Relaxed structures: ScInN2

One point defect at a time was put into ScInN2: N vacancy; Sc vacancy; Sc-on-In antisite. The perfect cell has 28 atoms. Its lattice was held, and the atoms relaxed.

A neutral N vacancy in ScInN2 (R-3m), 28-atom cell, spin-polarized, relaxed in PBE (Quantum ESPRESSO):
{"group": "R3", "cell": {"a": 8.679, "c": 15.738}, "sites": [["In", "3a", 0, 0, 0.0695], ["In", "9b", 0.0459, 0.2299, 0.7417], ["In", "9b", 0.1445, 0.7167, 0.0713], ["N", "3a", 0, 0, 0.3179], ["N", "9b", 0.0453, 0.2354, 0.9816], ["N", "9b", 0.0477, 0.2376, 0.4921], ["N", "9b", 0.1424, 0.7146, 0.3142], ["N", "9b", 0.1427, 0.7122, 0.8256], ["Sc", "3a", 0, 0, 0.5698], ["Sc", "9b", 0.0433, 0.237, 0.238], ["Sc", "9b", 0.1308, 0.7173, 0.5745]]}

A neutral Sc vacancy in ScInN2 (R-3m), 28-atom cell, spin-polarized, relaxed in PBE (Quantum ESPRESSO):
{"group": "R-3", "cell": {"a": 8.679, "c": 15.738}, "sites": [["In", "3b", 0, 0, 0.5], ["In", "18f", 0.0496, 0.2324, 0.1602], ["N", "6c", 0, 0, 0.2532], ["N", "18f", 0.0437, 0.2351, 0.4106], ["N", "18f", 0.0508, 0.258, 0.9155], ["Sc", "18f", 0.0503, 0.2429, 0.6673]]}

A neutral Sc-on-In antisite in ScInN2 (R-3m), 28-atom cell, relaxed in PBE (Quantum ESPRESSO):
{"group": "R-3", "cell": {"a": 8.679, "c": 15.738}, "sites": [["In", "18f", 0.0493, 0.2402, 0.1663], ["N", "6c", 0, 0, 0.253], ["N", "18f", 0.0462, 0.2305, 0.4128], ["N", "18f", 0.0483, 0.2388, 0.9211], ["Sc", "3a", 0, 0, 0], ["Sc", "3b", 0, 0, 0.5], ["Sc", "18f", 0.0469, 0.237, 0.6668]]}
